Relaxed structures: CuInSe2

Shear strain was applied to CuInSe2 between [100] and [001]. The strain is the decrease of the right angle between them, in hundredths of a radian. Only the atoms relaxed in the strained cells.

CuInSe2 (I-42d), +0.75% shear strain between [100] and [001], relaxed in r2SCAN (VASP):
{"group": "C2", "cell": {"a": 12.998, "b": 5.804, "c": 5.804, "beta": 116.09}, "sites": [["Cu", "4c", 0.125, 0.124, 0.3746], ["In", "4c", 0.125, 0.6244, 0.8747], ["Se", "2a", 0, 0.9051, 0], ["Se", "2b", 0, 0.346, 0.5], ["Se", "4c", 0.2499, 0.376, 0.2794]]}

CuInSe2 (I-42d), +0.75% shear strain between [100] and [001], relaxed in PBEsol (Quantum ESPRESSO):
{"group": "C2", "cell": {"a": 12.902, "b": 5.761, "c": 5.761, "beta": 116.09}, "sites": [["Cu", "4c", 0.125, 0.124, 0.3747], ["In", "4c", 0.125, 0.6244, 0.8748], ["Se", "2a", 0, 0.9095, 0], ["Se", "2b", 0, 0.3417, 0.5], ["Se", "4c", 0.2499, 0.376, 0.2837]]}

CuInSe2 (I-42d), +0.75% shear strain between [100] and [001], relaxed in LDA (SIESTA):
{"group": "C2", "cell": {"a": 12.93, "b": 5.743, "c": 5.743, "beta": 115.94}, "sites": [["Cu", "4c", 0.125, 0.1239, 0.3746], ["In", "4c", 0.125, 0.6244, 0.8746], ["Se", "2a", 0, 0.9085, 0], ["Se", "2b", 0, 0.3425, 0.5], ["Se", "4c", 0.2498, 0.3761, 0.2829]]}

CuInSe2 (I-42d), +1.5% shear strain between [100] and [001], relaxed in r2SCAN (VASP):
{"group": "C2", "cell": {"a": 12.959, "b": 5.804, "c": 5.804, "beta": 115.74}, "sites": [["Cu", "4c", 0.125, 0.1231, 0.3743], ["In", "4c", 0.125, 0.6238, 0.8744], ["Se", "2a", 0, 0.9056, 0], ["Se", "2b", 0, 0.3466, 0.5], ["Se", "4c", 0.2497, 0.377, 0.2793]]}

CuInSe2 (I-42d), +1.5% shear strain between [100] and [001], relaxed in PBEsol (Quantum ESPRESSO):
{"group": "C2", "cell": {"a": 12.864, "b": 5.761, "c": 5.761, "beta": 115.74}, "sites": [["Cu", "4c", 0.125, 0.1231, 0.3744], ["In", "4c", 0.125, 0.6238, 0.8746], ["Se", "2a", 0, 0.91, 0], ["Se", "2b", 0, 0.3424, 0.5], ["Se", "4c", 0.2498, 0.3769, 0.2836]]}

CuInSe2 (I-42d), +1.5% shear strain between [100] and [001], relaxed in LDA (SIESTA):
{"group": "C2", "cell": {"a": 12.891, "b": 5.743, "c": 5.743, "beta": 115.59}, "sites": [["Cu", "4c", 0.125, 0.1229, 0.3742], ["In", "4c", 0.125, 0.6239, 0.8743], ["Se", "2a", 0, 0.9091, 0], ["Se", "2b", 0, 0.3431, 0.5], ["Se", "4c", 0.2497, 0.3772, 0.2827]]}

CuInSe2 (I-42d), +2.25% shear strain between [100] and [001], relaxed in r2SCAN (VASP):
{"group": "C2", "cell": {"a": 12.92, "b": 5.804, "c": 5.804, "beta": 115.4}, "sites": [["Cu", "4c", 0.125, 0.1222, 0.3738], ["In", "4c", 0.125, 0.6232, 0.8741], ["Se", "2a", 0, 0.9061, 0], ["Se", "2b", 0, 0.3471, 0.5], ["Se", "4c", 0.2496, 0.378, 0.2792]]}

CuInSe2 (I-42d), +2.25% shear strain between [100] and [001], relaxed in PBEsol (Quantum ESPRESSO):
{"group": "C2", "cell": {"a": 12.825, "b": 5.761, "c": 5.761, "beta": 115.4}, "sites": [["Cu", "4c", 0.125, 0.1221, 0.3741], ["In", "4c", 0.125, 0.6232, 0.8744], ["Se", "2a", 0, 0.9106, 0], ["Se", "2b", 0, 0.343, 0.5], ["Se", "4c", 0.2496, 0.3779, 0.2835]]}

CuInSe2 (I-42d), +2.25% shear strain between [100] and [001], relaxed in LDA (GPAW):
{"group": "C2", "cell": {"a": 12.694, "b": 5.701, "c": 5.702, "beta": 115.39}, "sites": [["Cu", "4c", 0.125, 0.1222, 0.3738], ["In", "4c", 0.125, 0.6231, 0.8743], ["Se", "2a", 0, 0.9106, 0], ["Se", "2b", 0, 0.3428, 0.5], ["Se", "4c", 0.2497, 0.378, 0.2837]]}
